Crystal record: PbCdI4 (P3m1)

The starting structure is that of PbI2 (P6_3mc), with half of the Pb replaced by Cd in one ordered arrangement.

The geometry is from PBE+D3(BJ) (our DFT code, 420 eV cutoff) under symmetry constraints. Single-point runs followed with the hybrid HSEsol (VASP). Values from the machine-learned potential PET-OMAD-S+D3(BJ) follow a separate relaxation.

Computing times, on virtual CPUs of a shared Intel Xeon (Granite Rapids) server
Method | k-points | One run
PBE+D3(BJ) (our DFT code) | 7×7×2 | 82 s on 1 CPU
r2SCAN+rVV10 (our DFT code) | 7×7×2 | 72 s on 1 CPU
HSEsol (VASP) | 4×4×1 | not given
PET-OMAD-S+D3(BJ) | n/a | under 1 s on 1 CPU
One run is the wall time to compute the 6-atom cell from scratch, at fixed geometry with those k-points, plus any analysis of its bands, orbitals and charges, which differs between methods.

The HSEsol k-mesh misses a band edge, which was reached by a step of 0.52 eV along the PBE+D3(BJ) bands. Spin-orbit coupling is left out of the properties listed below, though the crystal holds I and Pb. The formation energy's elemental references include the I2 molecule. In PBE+D3(BJ), the valence edge lies off the points of symmetry and was only roughly located, which at times puts the hole mass 10% or more off. A review of the runs doubts the band gap from HSEsol (VASP), as the step to a band edge, which was taken from another method's bands, may not hold here.

Property | Method and value
Band gap (eV) | PBE+D3(BJ) gives 1.92, HSEsol gives 2.61
Formation energy (eV/atom) | PBE+D3(BJ) gives −0.894, PET-OMAD-S+D3(BJ) gives −0.896
Volume per atom (Å³) | PBE+D3(BJ) gives 38.43, PET-OMAD-S+D3(BJ) gives 34.68
Bulk modulus (GPa) | PBE+D3(BJ) gives 15, PET-OMAD-S+D3(BJ) gives 21
Harmonic-mean electron mass (m_e) | PBE+D3(BJ) gives 0.512
Harmonic-mean hole mass (m_e) | PBE+D3(BJ) gives 1.00

In PBE+D3(BJ) the gap is indirect; the valence edge is mainly I p; the conduction edge is mainly Cd s and I p.

At 0 K, PBE+D3(BJ) finds a vibration that is very soft or unstable, though PBE+D3(BJ) in the program VASP finds no imaginary vibration at the zone centre.

The crystal is trigonal (P3m1). Its primitive cell in POSCAR format:
PbCdI4
1.0
-2.1839 -3.7825 0
4.3677 0 0
0 0 13.9578
Cd I Pb
1 4 1
Direct
0 0 0.4999
0 0 0.8571
0.3333 0.6667 0.143
0.3333 0.6667 0.62
0.6667 0.3333 0.38
0.6667 0.3333 0